Magnetic moments of Dy2Co3Zn3Ge3 (P-62m)

The starting structure is that of Sm2Zn6Ge3 (P-62m), with Sm replaced by Dy, and the Zn on one of its sites replaced by Co.

Method
VASP relaxed the atoms and the lattice in PBE, with PBE PAW potentials (Co, Zn, Ge_d, Dy_3), a 520 eV cutoff, Gaussian smearing of 0.1 eV and 4×4×7 k-points along the computed cell's own vectors. The spins are collinear and spin–orbit coupling is left out, so no moment has an orbital part. An atom's moment is the part within a sphere round it, so the atoms' moments needn't add up to the cell's. In a test, a search of spin orders like the one below ended with antiparallel spins for three in four known antiferromagnets, and with parallel ones for seven in eight ferromagnets.

Computing times, on virtual CPUs of a shared Intel Xeon server
Method | k-points | Work | Runs | Total CPU time
PBE (VASP) | 4×4×7 | 1 cell of 11 atoms, relaxed | 8 | 9.1 h
A total includes any relaxation, mostly from another method's geometry, and further runs for band edges, spin states, other properties or references, whose cells and meshes can differ.

The 4f electrons of Dy are frozen in the core, as in Dy³⁺, so no computed moment includes theirs. By Hund's rules the free ion has 10 μB, from spin and orbit together, and a crystal's field can lower that. The PBE formation energy is against the pure elements, each relaxed by the same method, and has no fitted corrections. In a test on known compounds, such values lay typically 0.05 eV per atom from measured enthalpies, and over 0.18 in one case of ten. It doesn't show whether the crystal is stable against other compounds.

Structure
The crystal is hexagonal, P-62m (No. 189), with a = 7.123 Å, c = 4.065 Å. These and the sites are of the conventional cell, and the computed one has 11 atoms.

Element | Site | Position | Spin moment in PBE, without the 4f electrons of Dy (μB)
Co | 3g | 0, 0.7278, 1/2 | 0.10
Zn | 3f | 0, 0.1958, 0 | 0.00
Ge | 3g | 0, 0.3964, 1/2 | 0.00
Dy | 2c | 1/3, 2/3, 0 | 0.00

Results
Property | Method and value
Net spin moment of the 11-atom cell, without the 4f electrons of Dy | PBE gives 0.28 μB
Formation energy | PBE gives −0.356 eV/atom
Volume | PBE gives 16.24 Å³ per atom

In PBE the state given has parallel spins, and no gap or one of under 0.1 eV. Its spins started with sizes of 2.5 μB on Co. The crystal was first relaxed from a start with parallel spins, and two other patterns of signs were then tried at that geometry. The first state is the one given. The nearest other had no atom with a moment of 0.1 μB or more, with a net moment of 0.00 μB for this cell, and lay within 1 meV per atom of Co of it, above or below. So small a difference leaves the true order open. The relaxation kept the symmetry of the atoms and their starting spins. Any distortions of under 0.02 Å were then averaged out.